Relaxed structures: PbCdSnTe3

Films of PbCdSnTe3 with (100) faces were cut to different thicknesses. Each has the bulk's composition, and bare surfaces. Indices refer to the conventional cell of the ordered crystal (Imm2). The in-plane lattice was held at the bulk's, and all atoms relaxed.

The (100) surface of PbCdSnTe3 (Imm2), 4.4 Å film, relaxed in r2SCAN:
12
Lattice="6.3934 0 0 0 13.3408 0 0 0 15.2101" pbc="T T F"
Te 3.197 6.327 6.272
Te 3.197 11.422 6.275
Pb 0 6.496 6.478
Sn 0 11.302 6.534
Te 3.197 2.265 6.956
Cd 3.197 8.881 7.349
Cd 0 2.211 7.861
Te 0 8.935 8.254
Sn 3.197 4.632 8.676
Pb 3.197 13.166 8.733
Te 0 4.751 8.935
Te 0 12.997 8.938

The (100) surface of PbCdSnTe3 (Imm2), 4.4 Å film, relaxed in PBEsol:
12
Lattice="6.2869 0 0 0 13.1455 0 0 0 15.2101" pbc="T T F"
Te 3.143 6.212 6.215
Te 3.143 11.275 6.219
Pb 0 6.378 6.506
Sn 0 11.163 6.552
Te 3.143 2.232 6.956
Cd 3.143 8.75 7.3
Cd 0 2.177 7.91
Te 0 8.805 8.254
Sn 3.143 4.59 8.658
Pb 3.143 12.95 8.704
Te 0 4.702 8.991
Te 0 12.785 8.995

The (100) surface of PbCdSnTe3 (Imm2), 6.6 Å film, relaxed in r2SCAN:
18
Lattice="6.3934 0 0 0 13.3408 0 0 0 17.4203" pbc="T T F"
Pb 0 6.759 6.438
Te 3.197 2.387 6.498
Te 3.197 10.935 6.543
Te 3.197 6.69 6.645
Sn 0 10.985 6.602
Cd 0 2.271 6.857
Sn 3.197 4.492 8.71
Te 0 4.668 8.71
Te 0 8.866 8.71
Cd 3.197 8.905 8.71
Te 0 13.145 8.71
Pb 3.197 13.277 8.71
Cd 0 2.271 10.564
Te 3.197 6.69 10.775
Sn 0 10.985 10.818
Te 3.197 2.387 10.922
Te 3.197 10.935 10.877
Pb 0 6.759 10.982

The (100) surface of PbCdSnTe3 (Imm2), 6.6 Å film, relaxed in PBEsol:
18
Lattice="6.2869 0 0 0 13.1455 0 0 0 17.4203" pbc="T T F"
Pb 0 6.659 6.411
Te 3.143 2.353 6.52
Te 3.143 6.615 6.649
Sn 0 10.777 6.618
Te 3.143 10.785 6.572
Cd 0 2.239 6.904
Sn 3.143 4.439 8.71
Te 0 4.618 8.71
Te 0 8.69 8.71
Cd 3.143 8.768 8.71
Te 0 12.956 8.71
Pb 3.143 13.126 8.71
Cd 0 2.239 10.516
Te 3.143 6.615 10.771
Sn 0 10.777 10.803
Te 3.143 10.785 10.848
Te 3.143 2.353 10.9
Pb 0 6.659 11.01

The (100) surface of PbCdSnTe3 (Imm2), 8.8 Å film, relaxed in r2SCAN:
24
Lattice="6.3934 0 0 0 13.3408 0 0 0 19.6304" pbc="T T F"
Te 3.197 6.545 6.149
Te 3.197 2.184 6.224
Pb 0 6.815 6.38
Te 3.197 11.043 6.5
Sn 0 11.217 6.723
Cd 0 2.198 7.073
Cd 3.197 8.666 8.031
Sn 3.197 4.402 8.161
Pb 3.197 0.043 8.436
Te 0 4.616 8.444
Te 0 8.959 8.575
Te 0 0.016 8.83
Te 3.197 6.686 10.8
Te 3.197 2.289 11.055
Pb 0 6.714 11.194
Te 3.197 11.287 11.187
Sn 0 11.073 11.469
Cd 0 1.995 11.6
Cd 3.197 8.868 12.557
Sn 3.197 4.547 12.908
Te 0 4.373 13.13
Pb 3.197 0.145 13.251
Te 0 8.854 13.407
Te 0 13.215 13.482

The (100) surface of PbCdSnTe3 (Imm2), 8.8 Å film, relaxed in PBEsol:
24
Lattice="6.2869 0 0 0 13.1455 0 0 0 19.6304" pbc="T T F"
Te 3.143 2.185 6.242
Te 3.143 6.492 6.229
Te 3.143 10.825 6.546
Pb 0 6.719 6.562
Sn 0 11.017 6.805
Cd 0 2.174 7.09
Sn 3.143 4.345 8.233
Cd 3.143 8.53 8.201
Pb 3.143 0.045 8.423
Te 0 4.512 8.604
Te 0 8.858 8.741
Te 0 0.024 8.899
Te 3.143 6.597 10.732
Te 3.143 2.285 10.889
Te 3.143 11.084 11.026
Pb 0 6.618 11.208
Cd 0 1.958 11.429
Sn 0 10.918 11.397
Cd 3.143 8.747 12.541
Sn 3.143 4.445 12.825
Pb 3.143 0.146 13.068
Te 0 4.253 13.084
Te 0 8.758 13.388
Te 0 13.065 13.402
